Relaxed structures: CaAu2AgZn2

Films of CaAu2AgZn2 were cut with (10-10) or (11-20) faces. Each has the bulk's composition, and bare surfaces. The in-plane lattice was held at the bulk's, and all atoms relaxed.

CaAu2AgZn2 (P-3m1), relaxed in r2SCAN:
{"group": "P-3m1", "cell": {"a": 4.464, "c": 6.649}, "sites": [["Ag", "1b", 0, 0, 0.5], ["Au", "2d", "1/3", "2/3", 0.2763], ["Ca", "1a", 0, 0, 0], ["Zn", "2d", "1/3", "2/3", 0.6884]]}

CaAu2AgZn2 (P-3m1), relaxed in PBEsol:
{"group": "P-3m1", "cell": {"a": 4.456, "c": 6.44}, "sites": [["Ag", "1b", 0, 0, 0.5], ["Au", "2d", "1/3", "2/3", 0.2759], ["Ca", "1a", 0, 0, 0], ["Zn", "2d", "1/3", "2/3", 0.6945]]}

The (10-10) surface of CaAu2AgZn2 (P-3m1), 7.7 Å film, relaxed in r2SCAN:
12
Lattice="4.4644 0 0 0 6.6485 0 0 0 19.4357" pbc="T T F"
Au 0 1.655 6.591
Zn 0 4.24 6.593
Ag 2.232 3.322 7.726
Ca 2.232 6.585 7.721
Zn 0 2.002 9.114
Au 0 4.841 9.128
Au 2.232 1.808 10.308
Zn 2.232 4.647 10.322
Ca 0 0.063 11.715
Ag 0 3.327 11.709
Zn 2.232 2.408 12.843
Au 2.232 4.994 12.845

The (10-10) surface of CaAu2AgZn2 (P-3m1), 7.7 Å film, relaxed in PBEsol:
12
Lattice="4.4571 0 0 0 6.4326 0 0 0 19.4357" pbc="T T F"
Au 0 1.581 6.579
Zn 0 4.148 6.612
Ca 2.229 6.367 7.696
Ag 2.229 3.194 7.761
Zn 0 1.908 9.102
Au 0 4.708 9.136
Au 2.229 1.724 10.3
Zn 2.229 4.524 10.333
Ca 0 0.065 11.739
Ag 0 3.239 11.675
Zn 2.229 2.285 12.823
Au 2.229 4.851 12.857

The (11-20) surface of CaAu2AgZn2 (P-3m1), 8.9 Å film, relaxed in r2SCAN:
24
Lattice="6.6485 0 0 0 7.7326 0 0 0 19.6882" pbc="T T F"
Zn 2.266 1.213 6.514
Au 4.873 1.331 6.515
Au 1.775 6.401 6.515
Zn 4.383 6.519 6.514
Ca 0 3.866 6.567
Ag 3.324 3.866 6.603
Ca 0 0 8.648
Au 1.776 2.553 8.697
Zn 4.668 2.575 8.748
Zn 1.98 5.158 8.748
Au 4.873 5.179 8.697
Ag 3.324 0 8.901
Ag 3.324 3.866 10.787
Zn 1.98 1.292 10.94
Zn 4.668 6.441 10.94
Au 4.873 1.313 10.991
Ca 0 3.866 11.04
Au 1.776 6.42 10.991
Ca 0 0 13.121
Ag 3.324 0 13.085
Au 1.775 2.535 13.173
Zn 4.383 2.653 13.174
Zn 2.266 5.08 13.174
Au 4.873 5.198 13.173

The (11-20) surface of CaAu2AgZn2 (P-3m1), 8.9 Å film, relaxed in PBEsol:
24
Lattice="6.4326 0 0 0 7.7199 0 0 0 19.6882" pbc="T T F"
Zn 2.126 1.221 6.522
Au 4.718 1.328 6.511
Ca 0 3.86 6.531
Au 1.714 6.391 6.511
Zn 4.307 6.499 6.522
Ag 3.216 3.86 6.635
Ca 0 0 8.647
Au 1.699 2.553 8.713
Zn 4.53 2.57 8.745
Zn 1.902 5.15 8.745
Au 4.733 5.167 8.713
Ag 3.216 0 8.888
Ag 3.216 3.86 10.8
Zn 1.902 1.29 10.943
Zn 4.53 6.43 10.943
Au 4.733 1.307 10.975
Ca 0 3.86 11.041
Au 1.699 6.413 10.975
Ag 3.216 0 13.053
Ca 0 0 13.158
Au 1.714 2.531 13.178
Zn 4.307 2.639 13.166
Zn 2.126 5.081 13.166
Au 4.718 5.188 13.178
